Relaxed structures: Ge3Si3N8

Biaxial strain was applied to Ge3Si3N8 in the (0001) plane. Positive strain is tensile. The atoms and the rest of the lattice relaxed, so that the only stress is the imposed one.

Ge3Si3N8 (P-6), -3% biaxial strain in the (0001) plane, relaxed in PBEsol (VASP):
{"group": "P-6", "cell": {"a": 7.598, "c": 3.038}, "sites": [["Ge", "3k", 0.3967, 0.2351, 0.5], ["N", "1c", "1/3", "2/3", 0], ["N", "1f", "2/3", "1/3", 0.5], ["N", "3j", 0.3041, 0.2902, 0], ["N", "3k", 0.0359, 0.35, 0.5], ["Si", "3j", 0.1665, 0.4123, 0]]}

Ge3Si3N8 (P-6), -1.5% biaxial strain in the (0001) plane, relaxed in PBEsol (VASP):
{"group": "P-6", "cell": {"a": 7.716, "c": 3.015}, "sites": [["Ge", "3k", 0.0648, 0.5659, 0.5], ["N", "1a", 0, 0, 0], ["N", "1d", "1/3", "2/3", 0.5], ["N", "3j", 0.3718, 0.3485, 0], ["N", "3k", 0.3195, 0.0236, 0.5], ["Si", "3j", 0.2538, 0.0911, 0]]}

Ge3Si3N8 (P-6), +1.5% biaxial strain in the (0001) plane, relaxed in PBEsol (VASP):
{"group": "P-6", "cell": {"a": 7.951, "c": 2.976}, "sites": [["Ge", "3k", 0.4004, 0.229, 0.5], ["N", "1c", "1/3", "2/3", 0], ["N", "1f", "2/3", "1/3", 0.5], ["N", "3j", 0.317, 0.3, 0], ["N", "3k", 0.0396, 0.3442, 0.5], ["Si", "3j", 0.1766, 0.4138, 0]]}

Ge3Si3N8 (P-6), +3% biaxial strain in the (0001) plane, relaxed in PBEsol (VASP):
{"group": "P-6", "cell": {"a": 8.068, "c": 2.961}, "sites": [["Ge", "3k", 0.4012, 0.2278, 0.5], ["N", "1c", "1/3", "2/3", 0], ["N", "1f", "2/3", "1/3", 0.5], ["N", "3j", 0.319, 0.3013, 0], ["N", "3k", 0.0405, 0.3435, 0.5], ["Si", "3j", 0.1789, 0.4142, 0]]}

Ge3Si3N8 (P-6), +3% biaxial strain in the (0001) plane, other dimensions held, relaxed in PBEsol (VASP):
{"group": "P-6", "cell": {"a": 8.068, "c": 2.994}, "sites": [["Ge", "3k", 0.0674, 0.5605, 0.5], ["N", "1a", 0, 0, 0], ["N", "1d", "1/3", "2/3", 0.5], ["N", "3j", 0.3663, 0.3521, 0], ["N", "3k", 0.3232, 0.0317, 0.5], ["Si", "3j", 0.2529, 0.0987, 0]]}
